Relaxed structures: MoN2

A uniaxial stress strained MoN2 along [11-20]. Positive strain is tensile. The atoms and the rest of the lattice relaxed, so that the only stress is the imposed one.

MoN2 (P63/mmc), relaxed in r2SCAN (VASP):
{"group": "P6_3/mmc", "cell": {"a": 2.915, "c": 7.725}, "sites": [["Mo", "2c", "1/3", "2/3", 0.25], ["N", "4e", 0, 0, 0.0894]]}

MoN2 (P63/mmc), relaxed in r2SCAN+rVV10 (VASP):
{"group": "P6_3/mmc", "cell": {"a": 2.908, "c": 7.718}, "sites": [["Mo", "2c", "1/3", "2/3", 0.25], ["N", "4e", 0, 0, 0.0894]]}

MoN2 (P63/mmc), -2.4% uniaxial strain along [11-20], relaxed in r2SCAN (VASP):
{"group": "Cmcm", "cell": {"a": 2.846, "b": 5.086, "c": 7.751}, "sites": [["Mo", "4c", 0, 0.3318, 0.25], ["N", "8f", 0, 0.0007, 0.5889]]}

MoN2 (P63/mmc), -2.4% uniaxial strain along [11-20], relaxed in PBEsol (VASP):
{"group": "Cmcm", "cell": {"a": 2.823, "b": 5.044, "c": 7.74}, "sites": [["Mo", "4c", 0, 0.3316, 0.25], ["N", "8f", 0, 0.0007, 0.5888]]}

MoN2 (P63/mmc), -2.4% uniaxial strain along [11-20], relaxed in r2SCAN+rVV10 (VASP):
{"group": "Cmcm", "cell": {"a": 2.838, "b": 5.073, "c": 7.745}, "sites": [["Mo", "4c", 0, 0.3317, 0.25], ["N", "8f", 0, 0.0007, 0.5889]]}

MoN2 (P63/mmc), -1.2% uniaxial strain along [11-20], relaxed in r2SCAN (VASP):
{"group": "Cmcm", "cell": {"a": 2.881, "b": 5.068, "c": 7.738}, "sites": [["Mo", "4c", 0, 0.3326, 0.25], ["N", "8f", 0, 0.0003, 0.5892]]}

MoN2 (P63/mmc), -1.2% uniaxial strain along [11-20], relaxed in PBEsol (VASP):
{"group": "Cmcm", "cell": {"a": 2.858, "b": 5.027, "c": 7.726}, "sites": [["Mo", "4c", 0, 0.3325, 0.25], ["N", "8f", 0, 0.0003, 0.589]]}

MoN2 (P63/mmc), -1.2% uniaxial strain along [11-20], relaxed in r2SCAN+rVV10 (VASP):
{"group": "Cmcm", "cell": {"a": 2.873, "b": 5.055, "c": 7.731}, "sites": [["Mo", "4c", 0, 0.3325, 0.25], ["N", "8f", 0, 0.0003, 0.5892]]}

MoN2 (P63/mmc), +1.2% uniaxial strain along [11-20], relaxed in r2SCAN (VASP):
{"group": "Cmcm", "cell": {"a": 2.951, "b": 5.032, "c": 7.712}, "sites": [["Mo", "4c", 0, 0.3341, 0.75], ["N", "8f", 0, 0.0003, 0.5896]]}

MoN2 (P63/mmc), +1.2% uniaxial strain along [11-20], relaxed in PBEsol (VASP):
{"group": "Cmcm", "cell": {"a": 2.927, "b": 4.992, "c": 7.698}, "sites": [["Mo", "4c", 0, 0.3342, 0.75], ["N", "8f", 0, 0.0003, 0.5895]]}

MoN2 (P63/mmc), +1.2% uniaxial strain along [11-20], relaxed in r2SCAN+rVV10 (VASP):
{"group": "Cmcm", "cell": {"a": 2.943, "b": 5.019, "c": 7.705}, "sites": [["Mo", "4c", 0, 0.3341, 0.75], ["N", "8f", 0, 0.0003, 0.5896]]}

MoN2 (P63/mmc), +2.4% uniaxial strain along [11-20], relaxed in r2SCAN (VASP):
{"group": "Cmcm", "cell": {"a": 2.986, "b": 5.013, "c": 7.7}, "sites": [["Mo", "4c", 0, 0.3348, 0.75], ["N", "8f", 0, 0.0005, 0.5898]]}

MoN2 (P63/mmc), +2.4% uniaxial strain along [11-20], relaxed in PBEsol (VASP):
{"group": "Cmcm", "cell": {"a": 2.962, "b": 4.974, "c": 7.685}, "sites": [["Mo", "4c", 0, 0.335, 0.75], ["N", "8f", 0, 0.0005, 0.5897]]}

MoN2 (P63/mmc), +2.4% uniaxial strain along [11-20], relaxed in r2SCAN+rVV10 (VASP):
{"group": "Cmcm", "cell": {"a": 2.978, "b": 5.0, "c": 7.693}, "sites": [["Mo", "4c", 0, 0.3349, 0.75], ["N", "8f", 0, 0.0005, 0.5898]]}

MoN2 (P63/mmc), +2.4% uniaxial strain along [11-20], other dimensions held, relaxed in r2SCAN (VASP):
{"group": "Cmcm", "cell": {"a": 2.986, "b": 5.05, "c": 7.725}, "sites": [["Mo", "4c", 0, 0.3343, 0.75], ["N", "8f", 0, 0.0003, 0.5898]]}

MoN2 (P63/mmc), +2.4% uniaxial strain along [11-20], other dimensions held, relaxed in PBEsol (VASP):
{"group": "Cmcm", "cell": {"a": 2.962, "b": 5.01, "c": 7.712}, "sites": [["Mo", "4c", 0, 0.3345, 0.75], ["N", "8f", 0, 0.0004, 0.5897]]}

MoN2 (P63/mmc), +2.4% uniaxial strain along [11-20], other dimensions held, relaxed in r2SCAN+rVV10 (VASP):
{"group": "Cmcm", "cell": {"a": 2.978, "b": 5.037, "c": 7.718}, "sites": [["Mo", "4c", 0, 0.3344, 0.75], ["N", "8f", 0, 0.0004, 0.5898]]}
